YScAl6 (P4/mmm)

YScAl6 was built from YScIn6 (P4/mmm) by replacing In by Ga, then replacing Ga by Al.

Structure relaxed by r2SCAN in the program VASP. Relaxed separately: the machine-learned potential PET-MAD-S 1.6.

Computing times, on virtual CPUs of a shared Intel Xeon server
Method | k-points | One run
r2SCAN (VASP) | 10×10×5 | 3.8 min on 1 CPU
PET-MAD-S 1.6 | n/a | under 1 s on 1 CPU
One run is the wall time to compute the 8-atom cell from scratch, at fixed geometry with those k-points, plus any analysis of its bands, orbitals and charges, which differs between methods.

The density of states is a broadened average over interpolated bands, and can be 20% or more from the value at the Fermi level itself.

data_YScAl6
_symmetry_space_group_name_H-M 'P4/mmm'
_symmetry_Int_Tables_number 123
_cell_length_a 4.167
_cell_length_b 4.167
_cell_length_c 8.32
_cell_angle_alpha 90
_cell_angle_beta 90
_cell_angle_gamma 90
loop_
_atom_site_label
_atom_site_fract_x
_atom_site_fract_y
_atom_site_fract_z
Sc1 0 0 0.5
Y1 0 0 0
Al1 0.5 0.5 0
Al2 0.5 0.5 0.5
Al3 0 0.5 0.2587

At 0 K, PET-MAD-S 1.6 finds no imaginary vibration in a supercell of 32 atoms.

Property | Method and value
Formation energy (eV/atom) | r2SCAN gives −0.463, PET-MAD-S 1.6 gives −0.454
Volume per atom (Å³) | r2SCAN gives 18.06, PET-MAD-S 1.6 gives 18.21
Bulk modulus (GPa) | PET-MAD-S 1.6 gives 75
Density of states at E_F (states/eV per atom) | r2SCAN gives 0.29

It has no band gap in r2SCAN, and the states at the Fermi level are mainly Sc d, Al p and Y d.